Relaxed structures: PbZn4S3Se2

In PbZn4S3Se2, every Pb atom was replaced by Mg, Sn or Hg. Each began in the structure of PbZn4S3Se2, and the atoms and the lattice relaxed within its symmetry.

MgZn4S3Se2 (Imm2), relaxed in PBEsol:
{"group": "Imm2", "cell": {"a": 3.893, "b": 3.907, "c": 27.725}, "sites": [["Mg", "2a", 0, 0, 0.3978], ["S", "2b", 0, 0.5, 0.1479], ["S", "2b", 0, 0.5, 0.3452], ["S", "2b", 0, 0.5, 0.5548], ["Se", "2b", 0, 0.5, 0.7464], ["Se", "2b", 0, 0.5, 0.9562], ["Zn", "2a", 0, 0, 0.008], ["Zn", "2a", 0, 0, 0.1943], ["Zn", "2a", 0, 0, 0.6011], ["Zn", "2a", 0, 0, 0.7983]]}

MgZn4S3Se2 (Imm2), relaxed in r2SCAN:
{"group": "Imm2", "cell": {"a": 3.918, "b": 3.929, "c": 27.829}, "sites": [["Mg", "2a", 0, 0, 0.3979], ["S", "2b", 0, 0.5, 0.1479], ["S", "2b", 0, 0.5, 0.3458], ["S", "2b", 0, 0.5, 0.5545], ["Se", "2b", 0, 0.5, 0.7467], ["Se", "2b", 0, 0.5, 0.9556], ["Zn", "2a", 0, 0, 0.0075], ["Zn", "2a", 0, 0, 0.1945], ["Zn", "2a", 0, 0, 0.601], ["Zn", "2a", 0, 0, 0.7985]]}

SnZn4S3Se2 (Imm2), unstable to distortion according to a learned potential, relaxed in PBEsol:
{"group": "Imm2", "cell": {"a": 3.897, "b": 3.94, "c": 29.512}, "sites": [["S", "2b", 0, 0.5, 0.1482], ["S", "2b", 0, 0.5, 0.332], ["S", "2b", 0, 0.5, 0.5612], ["Se", "2b", 0, 0.5, 0.7403], ["Se", "2b", 0, 0.5, 0.9689], ["Sn", "2a", 0, 0, 0.3977], ["Zn", "2a", 0, 0, 0.0175], ["Zn", "2a", 0, 0, 0.1914], ["Zn", "2a", 0, 0, 0.6044], ["Zn", "2a", 0, 0, 0.7886]]}

SnZn4S3Se2 (Imm2), unstable to distortion according to a learned potential, relaxed in r2SCAN:
{"group": "Imm2", "cell": {"a": 3.925, "b": 3.966, "c": 29.684}, "sites": [["S", "2b", 0, 0.5, 0.1482], ["S", "2b", 0, 0.5, 0.3319], ["S", "2b", 0, 0.5, 0.5613], ["Se", "2b", 0, 0.5, 0.7401], ["Se", "2b", 0, 0.5, 0.9691], ["Sn", "2a", 0, 0, 0.3978], ["Zn", "2a", 0, 0, 0.0175], ["Zn", "2a", 0, 0, 0.1914], ["Zn", "2a", 0, 0, 0.6044], ["Zn", "2a", 0, 0, 0.7883]]}

HgZn4S3Se2 (Imm2), relaxed in HSE06:
{"group": "Imm2", "cell": {"a": 3.961, "b": 3.978, "c": 28.32}, "sites": [["Hg", "2a", 0, 0, 0.398], ["S", "2b", 0, 0.5, 0.148], ["S", "2b", 0, 0.5, 0.3417], ["S", "2b", 0, 0.5, 0.5561], ["Se", "2b", 0, 0.5, 0.7451], ["Se", "2b", 0, 0.5, 0.9594], ["Zn", "2a", 0, 0, 0.0099], ["Zn", "2a", 0, 0, 0.1939], ["Zn", "2a", 0, 0, 0.602], ["Zn", "2a", 0, 0, 0.796]]}

HgZn4S3Se2 (Imm2), relaxed in PBEsol:
{"group": "Imm2", "cell": {"a": 3.91, "b": 3.93, "c": 28.058}, "sites": [["Hg", "2a", 0, 0, 0.3978], ["S", "2b", 0, 0.5, 0.148], ["S", "2b", 0, 0.5, 0.341], ["S", "2b", 0, 0.5, 0.5565], ["Se", "2b", 0, 0.5, 0.7448], ["Se", "2b", 0, 0.5, 0.9601], ["Zn", "2a", 0, 0, 0.0105], ["Zn", "2a", 0, 0, 0.1936], ["Zn", "2a", 0, 0, 0.6021], ["Zn", "2a", 0, 0, 0.7957]]}

HgZn4S3Se2 (Imm2), relaxed in r2SCAN:
{"group": "Imm2", "cell": {"a": 3.934, "b": 3.953, "c": 28.268}, "sites": [["Hg", "2b", 0, 0.5, 0.3979], ["S", "2a", 0, 0, 0.148], ["S", "2a", 0, 0, 0.3407], ["S", "2a", 0, 0, 0.5566], ["Se", "2a", 0, 0, 0.7446], ["Se", "2a", 0, 0, 0.9603], ["Zn", "2b", 0, 0.5, 0.0106], ["Zn", "2b", 0, 0.5, 0.1936], ["Zn", "2b", 0, 0.5, 0.6022], ["Zn", "2b", 0, 0.5, 0.7954]]}
